Relaxed structures: Nb5WC3

In Nb5WC3, one W atom in 4 was replaced by V, Cr or Mo. All runs used one cell of 36 atoms, in which the atoms and the lattice relaxed.

Nb5WC3 (P3m1), relaxed in r2SCAN+rVV10:
{"group": "P3m1", "cell": {"a": 3.114, "c": 14.712}, "sites": [["C", "1c", "2/3", "1/3", 0.0008], ["C", "1c", "2/3", "1/3", 0.3392], ["C", "1c", "2/3", "1/3", 0.6624], ["Nb", "1a", 0, 0, 0.0857], ["Nb", "1a", 0, 0, 0.7469], ["Nb", "1b", "1/3", "2/3", 0.2544], ["Nb", "1b", "1/3", "2/3", 0.5775], ["Nb", "1b", "1/3", "2/3", 0.9161], ["W", "1a", 0, 0, 0.417]]}

Nb5WC3 (P3m1), relaxed in HSE06:
{"group": "P3m1", "cell": {"a": 3.104, "c": 14.68}, "sites": [["C", "1b", "1/3", "2/3", 0.3375], ["C", "1b", "1/3", "2/3", 0.6612], ["C", "1b", "1/3", "2/3", 0.9992], ["Nb", "1a", 0, 0, 0.2535], ["Nb", "1a", 0, 0, 0.9148], ["Nb", "1c", "2/3", "1/3", 0.0834], ["Nb", "1c", "2/3", "1/3", 0.4218], ["Nb", "1c", "2/3", "1/3", 0.745], ["W", "1a", 0, 0, 0.5837]]}

V substituting for W in Nb5WC3 (P3m1), 1 in 4, relaxed in r2SCAN:
{"group": "P3m1", "cell": {"a": 6.231, "c": 14.736}, "sites": [["C", "1c", "2/3", "1/3", 0.001], ["C", "1c", "2/3", "1/3", 0.3394], ["C", "1c", "2/3", "1/3", 0.6614], ["C", "3d", 0.1648, 0.3296, 0.3406], ["C", "3d", 0.1667, 0.3333, 0.6621], ["C", "3d", 0.1667, 0.3334, 0.0009], ["Nb", "1a", 0, 0, 0.0858], ["Nb", "1a", 0, 0, 0.7468], ["Nb", "1b", "1/3", "2/3", 0.2549], ["Nb", "1b", "1/3", "2/3", 0.577], ["Nb", "1b", "1/3", "2/3", 0.9161], ["Nb", "3d", 0.3321, 0.1661, 0.2551], ["Nb", "3d", 0.3326, 0.1663, 0.577], ["Nb", "3d", 0.3333, 0.1667, 0.9161], ["Nb", "3d", 0.5001, 0.0001, 0.0859], ["Nb", "3d", 0.5001, 0.0002, 0.7465], ["V", "1a", 0, 0, 0.4141], ["W", "3d", 0.0004, 0.5002, 0.4168]]}

V substituting for W in Nb5WC3 (P3m1), 1 in 4, relaxed in PBEsol:
{"group": "P3m1", "cell": {"a": 6.187, "c": 14.643}, "sites": [["C", "1c", "2/3", "1/3", 0.0009], ["C", "1c", "2/3", "1/3", 0.3389], ["C", "1c", "2/3", "1/3", 0.6617], ["C", "3d", 0.1647, 0.3295, 0.3402], ["C", "3d", 0.1666, 0.3333, 0.6624], ["C", "3d", 0.1667, 0.3334, 0.0009], ["Nb", "1a", 0, 0, 0.0856], ["Nb", "1a", 0, 0, 0.7468], ["Nb", "1b", "1/3", "2/3", 0.2549], ["Nb", "1b", "1/3", "2/3", 0.5775], ["Nb", "1b", "1/3", "2/3", 0.9163], ["Nb", "3d", 0.3321, 0.166, 0.255], ["Nb", "3d", 0.3326, 0.1663, 0.5774], ["Nb", "3d", 0.3334, 0.1667, 0.9162], ["Nb", "3d", 0.5, 0.0001, 0.0857], ["Nb", "3d", 0.5001, 0.0002, 0.7466], ["V", "1a", 0, 0, 0.4138], ["W", "3d", 0.0002, 0.5001, 0.4168]]}

V substituting for W in Nb5WC3 (P3m1), 1 in 4, relaxed in r2SCAN+rVV10:
{"group": "P3m1", "cell": {"a": 6.218, "c": 14.704}, "sites": [["C", "1c", "2/3", "1/3", 0.001], ["C", "1c", "2/3", "1/3", 0.3393], ["C", "1c", "2/3", "1/3", 0.6614], ["C", "3d", 0.1647, 0.3295, 0.3406], ["C", "3d", 0.1667, 0.3333, 0.6621], ["C", "3d", 0.1667, 0.3334, 0.0009], ["Nb", "1a", 0, 0, 0.086], ["Nb", "1a", 0, 0, 0.747], ["Nb", "1b", "1/3", "2/3", 0.2547], ["Nb", "1b", "1/3", "2/3", 0.5769], ["Nb", "1b", "1/3", "2/3", 0.916], ["Nb", "3d", 0.3321, 0.1661, 0.2549], ["Nb", "3d", 0.3326, 0.1663, 0.5768], ["Nb", "3d", 0.3333, 0.1667, 0.9159], ["Nb", "3d", 0.5, 0.0001, 0.0861], ["Nb", "3d", 0.5001, 0.0002, 0.7467], ["V", "1a", 0, 0, 0.4143], ["W", "3d", 0.0004, 0.5002, 0.417]]}

V substituting for W in Nb5WC3 (P3m1), 1 in 4, relaxed in HSE06:
{"group": "P3m1", "cell": {"a": 6.195, "c": 14.673}, "sites": [["C", "1c", "2/3", "1/3", 0.001], ["C", "1c", "2/3", "1/3", 0.3389], ["C", "1c", "2/3", "1/3", 0.6615], ["C", "3d", 0.164, 0.3281, 0.3405], ["C", "3d", 0.1667, 0.3333, 0.6621], ["C", "3d", 0.1667, 0.3334, 0.001], ["Nb", "1a", 0, 0, 0.0855], ["Nb", "1a", 0, 0, 0.7466], ["Nb", "1b", "1/3", "2/3", 0.2557], ["Nb", "1b", "1/3", "2/3", 0.5775], ["Nb", "1b", "1/3", "2/3", 0.9165], ["Nb", "3d", 0, 0.5, 0.0857], ["Nb", "3d", 0.3321, 0.1661, 0.2553], ["Nb", "3d", 0.3324, 0.1662, 0.5774], ["Nb", "3d", 0.3334, 0.1667, 0.9164], ["Nb", "3d", 0.5001, 0.0002, 0.7463], ["V", "1a", 0, 0, 0.4135], ["W", "3d", 0.5, 0, 0.4165]]}

Cr substituting for W in Nb5WC3 (P3m1), 1 in 4, relaxed in r2SCAN:
{"group": "P3m1", "cell": {"a": 6.227, "c": 14.714}, "sites": [["C", "1c", "2/3", "1/3", 0.0011], ["C", "1c", "2/3", "1/3", 0.3399], ["C", "1c", "2/3", "1/3", 0.6609], ["C", "3d", 0.1646, 0.3292, 0.3416], ["C", "3d", 0.1666, 0.3331, 0.6617], ["C", "3d", 0.1667, 0.3334, 0.0011], ["Cr", "1a", 0, 0, 0.4103], ["Nb", "1a", 0, 0, 0.086], ["Nb", "1a", 0, 0, 0.7463], ["Nb", "1b", "1/3", "2/3", 0.2551], ["Nb", "1b", "1/3", "2/3", 0.577], ["Nb", "1b", "1/3", "2/3", 0.9163], ["Nb", "3d", 0.3318, 0.1659, 0.256], ["Nb", "3d", 0.332, 0.166, 0.5762], ["Nb", "3d", 0.3333, 0.1667, 0.9161], ["Nb", "3d", 0.5001, 0.0002, 0.0862], ["Nb", "3d", 0.5002, 0.0005, 0.7461], ["W", "3d", 0.0009, 0.5004, 0.4173]]}

Cr substituting for W in Nb5WC3 (P3m1), 1 in 4, relaxed in PBEsol:
{"group": "P3m1", "cell": {"a": 6.184, "c": 14.62}, "sites": [["C", "1c", "2/3", "1/3", 0.001], ["C", "1c", "2/3", "1/3", 0.3394], ["C", "1c", "2/3", "1/3", 0.6612], ["C", "3d", 0.1643, 0.3286, 0.3413], ["C", "3d", 0.1665, 0.3331, 0.6619], ["C", "3d", 0.1667, 0.3334, 0.0011], ["Cr", "1a", 0, 0, 0.4102], ["Nb", "1a", 0, 0, 0.0858], ["Nb", "1a", 0, 0, 0.7463], ["Nb", "1b", "1/3", "2/3", 0.2554], ["Nb", "1b", "1/3", "2/3", 0.5775], ["Nb", "1b", "1/3", "2/3", 0.9164], ["Nb", "3d", 0.3318, 0.1659, 0.2558], ["Nb", "3d", 0.332, 0.166, 0.5765], ["Nb", "3d", 0.3333, 0.1667, 0.9163], ["Nb", "3d", 0.5, 0.0001, 0.0859], ["Nb", "3d", 0.5002, 0.0005, 0.7461], ["W", "3d", 0.0006, 0.5003, 0.4173]]}

Cr substituting for W in Nb5WC3 (P3m1), 1 in 4, relaxed in r2SCAN+rVV10:
{"group": "P3m1", "cell": {"a": 6.215, "c": 14.681}, "sites": [["C", "1c", "2/3", "1/3", 0.0011], ["C", "1c", "2/3", "1/3", 0.3399], ["C", "1c", "2/3", "1/3", 0.6609], ["C", "3d", 0.1645, 0.329, 0.3416], ["C", "3d", 0.1665, 0.3331, 0.6617], ["C", "3d", 0.1667, 0.3334, 0.0011], ["Cr", "1a", 0, 0, 0.4107], ["Nb", "1a", 0, 0, 0.0862], ["Nb", "1a", 0, 0, 0.7465], ["Nb", "1b", "1/3", "2/3", 0.255], ["Nb", "1b", "1/3", "2/3", 0.5769], ["Nb", "1b", "1/3", "2/3", 0.9161], ["Nb", "3d", 0.3318, 0.1659, 0.2558], ["Nb", "3d", 0.3319, 0.166, 0.576], ["Nb", "3d", 0.3333, 0.1667, 0.916], ["Nb", "3d", 0.5001, 0.0002, 0.0863], ["Nb", "3d", 0.5002, 0.0005, 0.7463], ["W", "3d", 0.0009, 0.5004, 0.4175]]}

Cr substituting for W in Nb5WC3 (P3m1), 1 in 4, relaxed in HSE06:
{"group": "P3m1", "cell": {"a": 6.192, "c": 14.648}, "sites": [["C", "1c", "2/3", "1/3", 0.0011], ["C", "1c", "2/3", "1/3", 0.3394], ["C", "1c", "2/3", "1/3", 0.6609], ["C", "3d", 0.1645, 0.3291, 0.3415], ["C", "3d", 0.1665, 0.333, 0.6617], ["C", "3d", 0.1667, 0.3335, 0.0012], ["Cr", "1a", 0, 0, 0.409], ["Nb", "1a", 0, 0, 0.0858], ["Nb", "1a", 0, 0, 0.7461], ["Nb", "1b", "1/3", "2/3", 0.2557], ["Nb", "1b", "1/3", "2/3", 0.5774], ["Nb", "1b", "1/3", "2/3", 0.9167], ["Nb", "3d", 0.3316, 0.1658, 0.2564], ["Nb", "3d", 0.3317, 0.1659, 0.5766], ["Nb", "3d", 0.3333, 0.1667, 0.9165], ["Nb", "3d", 0.5001, 0.0002, 0.0859], ["Nb", "3d", 0.5002, 0.0004, 0.7458], ["W", "3d", 0.0005, 0.5003, 0.4171]]}

Mo substituting for W in Nb5WC3 (P3m1), 1 in 4, relaxed in r2SCAN:
{"group": "P3m1", "cell": {"a": 6.243, "c": 14.741}, "sites": [["C", "1c", "2/3", "1/3", 0.0008], ["C", "1c", "2/3", "1/3", 0.3394], ["C", "1c", "2/3", "1/3", 0.6624], ["C", "3d", 0.1667, 0.3333, 0.0009], ["C", "3d", 0.1667, 0.3334, 0.6625], ["C", "3d", 0.1678, 0.3357, 0.3391], ["Mo", "1a", 0, 0, 0.4162], ["Nb", "1a", 0, 0, 0.0856], ["Nb", "1a", 0, 0, 0.7467], ["Nb", "1b", "1/3", "2/3", 0.2536], ["Nb", "1b", "1/3", "2/3", 0.5775], ["Nb", "1b", "1/3", "2/3", 0.9163], ["Nb", "3d", 0.0001, 0.5, 0.7468], ["Nb", "3d", 0.3329, 0.1665, 0.255], ["Nb", "3d", 0.3333, 0.1667, 0.9163], ["Nb", "3d", 0.3334, 0.1667, 0.5777], ["Nb", "3d", 0.5001, 0.0001, 0.0856], ["W", "3d", 0.0007, 0.5003, 0.4167]]}

Mo substituting for W in Nb5WC3 (P3m1), 1 in 4, relaxed in PBEsol:
{"group": "P3m1", "cell": {"a": 6.201, "c": 14.647}, "sites": [["C", "1c", "2/3", "1/3", 0.0008], ["C", "1c", "2/3", "1/3", 0.339], ["C", "1c", "2/3", "1/3", 0.6627], ["C", "3d", 0.1667, 0.3333, 0.0008], ["C", "3d", 0.1667, 0.3334, 0.6627], ["C", "3d", 0.1676, 0.3351, 0.3387], ["Mo", "1a", 0, 0, 0.4158], ["Nb", "1a", 0, 0, 0.0853], ["Nb", "1a", 0, 0, 0.7467], ["Nb", "1b", "1/3", "2/3", 0.2538], ["Nb", "1b", "1/3", "2/3", 0.5779], ["Nb", "1b", "1/3", "2/3", 0.9165], ["Nb", "3d", 0.0001, 0.5, 0.7468], ["Nb", "3d", 0.333, 0.1665, 0.2549], ["Nb", "3d", 0.3333, 0.1667, 0.9165], ["Nb", "3d", 0.3333, 0.1667, 0.5781], ["Nb", "3d", 0.5, 0.0001, 0.0853], ["W", "3d", 0.0005, 0.5003, 0.4167]]}

Mo substituting for W in Nb5WC3 (P3m1), 1 in 4, relaxed in r2SCAN+rVV10:
{"group": "P3m1", "cell": {"a": 6.23, "c": 14.712}, "sites": [["C", "1c", "2/3", "1/3", 0.0008], ["C", "1c", "2/3", "1/3", 0.3394], ["C", "1c", "2/3", "1/3", 0.6624], ["C", "3d", 0.1667, 0.3333, 0.0009], ["C", "3d", 0.1667, 0.3334, 0.6625], ["C", "3d", 0.1678, 0.3356, 0.339], ["Mo", "1a", 0, 0, 0.4164], ["Nb", "1a", 0, 0, 0.0858], ["Nb", "1a", 0, 0, 0.7469], ["Nb", "1b", "1/3", "2/3", 0.2535], ["Nb", "1b", "1/3", "2/3", 0.5773], ["Nb", "1b", "1/3", "2/3", 0.9161], ["Nb", "3d", 0.0001, 0.5, 0.747], ["Nb", "3d", 0.3329, 0.1665, 0.2548], ["Nb", "3d", 0.3333, 0.1667, 0.9161], ["Nb", "3d", 0.3333, 0.1667, 0.5776], ["Nb", "3d", 0.5, 0.0001, 0.0857], ["W", "3d", 0.0006, 0.5003, 0.4169]]}

Mo substituting for W in Nb5WC3 (P3m1), 1 in 4, relaxed in HSE06:
{"group": "P3m1", "cell": {"a": 6.208, "c": 14.678}, "sites": [["C", "1c", "2/3", "1/3", 0.0008], ["C", "1c", "2/3", "1/3", 0.339], ["C", "1c", "2/3", "1/3", 0.6624], ["C", "3d", 0.1667, 0.3333, 0.0009], ["C", "3d", 0.1667, 0.3334, 0.6625], ["C", "3d", 0.1676, 0.3353, 0.3388], ["Mo", "1a", 0, 0, 0.4154], ["Nb", "1a", 0, 0, 0.0853], ["Nb", "1a", 0, 0, 0.7464], ["Nb", "1b", "1/3", "2/3", 0.2542], ["Nb", "1b", "1/3", "2/3", 0.578], ["Nb", "1b", "1/3", "2/3", 0.9167], ["Nb", "3d", 0.0001, 0.5, 0.7465], ["Nb", "3d", 0.3329, 0.1665, 0.2554], ["Nb", "3d", 0.3333, 0.1666, 0.5781], ["Nb", "3d", 0.3333, 0.1667, 0.9166], ["Nb", "3d", 0.5001, 0.0001, 0.0853], ["W", "3d", 0.0005, 0.5003, 0.4164]]}
